Relaxed structures: SnGeSe4

In SnGeSe4, every Ge atom was replaced by Si or Zr. Each began in the structure of SnGeSe4, and the atoms and the lattice relaxed within its symmetry.

SnGeSe4 (I-4), relaxed in r2SCAN (our DFT code):
{"group": "I-4", "cell": {"a": 6.051, "c": 9.953}, "sites": [["Ge", "2c", 0, 0.5, 0.25], ["Se", "8g", 0.2287, 0.2544, 0.3717], ["Sn", "2a", 0, 0, 0]]}

SnGeSe4 (I-4), relaxed in rev-vdW-DF2 (CP2K) (doubtful: it relaxed to a cell whose proportions differ from the given one's by over 8%):
{"group": "I-4", "cell": {"a": 5.8, "c": 10.5}, "sites": [["Ge", "2c", 0, 0.5, 0.25], ["Se", "8g", 0.2265, 0.2302, 0.3719], ["Sn", "2a", 0, 0, 0]]}

SnSiSe4 (I-4), relaxed in PBEsol (our DFT code):
{"group": "I-4", "cell": {"a": 5.891, "c": 9.717}, "sites": [["Se", "8g", 0.2195, 0.2481, 0.3681], ["Si", "2c", 0, 0.5, 0.25], ["Sn", "2a", 0, 0, 0]]}

SnSiSe4 (I-4), relaxed in rev-vdW-DF2 (CP2K):
{"group": "I-4", "cell": {"a": 5.84, "c": 10.115}, "sites": [["Se", "8g", 0.2172, 0.2406, 0.3676], ["Si", "2c", 0, 0.5, 0.25], ["Sn", "2a", 0, 0, 0]]}

SnZrSe4 (I-4), relaxed in r2SCAN (our DFT code):
{"group": "I-4", "cell": {"a": 6.028, "c": 10.889}, "sites": [["Se", "8g", 0.2438, 0.2552, 0.8715], ["Sn", "2a", 0, 0, 0], ["Zr", "2c", 0, 0.5, 0.25]]}

SnZrSe4 (I-4), relaxed in rev-vdW-DF2 (CP2K):
{"group": "I-4", "cell": {"a": 5.796, "c": 11.166}, "sites": [["Se", "8g", 0.221, 0.7478, 0.6299], ["Sn", "2a", 0, 0, 0], ["Zr", "2c", 0, 0.5, 0.25]]}

SnZrSe4 (I-4), held on the lattice of SnGeSe4, relaxed in r2SCAN (our DFT code):
{"group": "I-4", "cell": {"a": 6.051, "c": 9.952}, "sites": [["Se", "8g", 0.2332, 0.7421, 0.63], ["Sn", "2a", 0, 0, 0], ["Zr", "2c", 0, 0.5, 0.25]]}

SnZrSe4 (I-4), held on the lattice of SnGeSe4, relaxed in rev-vdW-DF2 (CP2K) (doubtful: it relaxed to a cell whose proportions differ from the given one's by over 8%):
{"group": "I-4", "cell": {"a": 5.799, "c": 10.504}, "sites": [["Se", "8g", 0.2124, 0.7468, 0.6308], ["Sn", "2a", 0, 0, 0], ["Zr", "2c", 0, 0.5, 0.25]]}
